Relaxed structures: Ta2NbC3

In Ta2NbC3, every Ta atom was replaced by Cr, Hf or W. Each began in the structure of Ta2NbC3, and the atoms and the lattice relaxed within its symmetry.

Hf2NbC3 (P-3m1), held on the lattice of Ta2NbC3, relaxed in PBE (GPAW):
{"group": "P-3m1", "cell": {"a": 3.168, "c": 7.755}, "sites": [["C", "1a", 0, 0, 0], ["C", "2d", "1/3", "2/3", 0.3405], ["Hf", "2d", "1/3", "2/3", 0.8308], ["Nb", "1b", 0, 0, 0.5]]}
